Crystal record: SrGe2V2O8 (P-3c1)

The starting structure is that of CaAl2Si2O8 (P-3c1), with Al replaced by V, Si replaced by Ge, and Ca replaced by Sr.

VASP relaxed the atoms and the lattice in PBE+U, with PBE PAW potentials (O, V_pv, Ge_d, Sr_sv), a 520 eV cutoff, Gaussian smearing of 0.05 eV, U = 3.25 eV on V d and 5×5×2 k-points along the computed cell's own vectors. r2SCAN was run once at that geometry, with no U, from the same starting spins. The spins are collinear and spin–orbit coupling is left out, so no moment has an orbital part. An atom's moment is the part within a sphere round it, so the atoms' moments needn't add up to the cell's. In a test, such moments on V to Ni lay typically 0.2 to 0.4 μB from measured ordered moments. In a test, a search of spin orders like the one below ended with antiparallel spins for three in four known antiferromagnets, and with parallel ones for seven in eight ferromagnets.

Computing times, on virtual CPUs of a shared server
Method | k-points | Work | Runs | Total CPU time
PBE+U (VASP) | 5×5×2 | 1 cell of 26 atoms, relaxed | 4 | 2.5 h
r2SCAN (VASP) | 5×5×2 | 1 cell of 26 atoms, fixed geometry | 1 | 71 min
A total includes any relaxation, mostly from another method's geometry, and further runs for band edges, spin states, other properties or references, whose cells and meshes can differ.

The PBE+U formation energy is against the pure elements, each relaxed by the same method but with no U on V. It includes the fitted corrections of Wang et al. (2021) that the Materials Project uses: −0.687 eV for each O and −1.700 eV for each V. In a test on known compounds, such values lay typically 0.05 eV per atom from measured enthalpies, and over 0.18 in one case of ten. It doesn't show whether the crystal is stable against other compounds.

Property | Method and value
Net spin moment of the 26-atom cell | PBE+U gives 8.00 μB, r2SCAN gives 8.00 μB
Formation energy | PBE+U gives −2.444 eV/atom
Volume | PBE+U gives 16.42 Å³ per atom

In PBE+U the state given has parallel spins, and a gap at the computed k-points. Its spins started with sizes of 3 μB on V. The crystal was first relaxed from a start with parallel spins, and two other patterns of signs were then tried at that geometry. The first state is the one given. The nearest other had antiparallel spins that cancel, and lay within 1 meV per atom of V of it, above or below. So small a difference leaves the true order open. The relaxation kept the symmetry of the atoms and their starting spins. Any distortions of under 0.02 Å were then averaged out.

The crystal is trigonal, P-3c1 (No. 165), with a = 5.530 Å, c = 16.121 Å. These and the sites are of the conventional cell, and the computed one has 26 atoms.

Element | Site | Position | Spin moment in PBE+U (μB) | Spin moment in r2SCAN (μB)
O | 12g | 0.0123, 0.6284, 0.0951 | 0.00 | 0.00
O | 4d | 1/3, 2/3, 0.2403 | 0.00 | 0.01
V | 4d | 2/3, 1/3, 0.1446 | 1.88 | 1.82
Ge | 4d | 1/3, 2/3, 0.1324 | 0.02 | 0.02
Sr | 2b | 0, 0, 0 | 0.00 | 0.00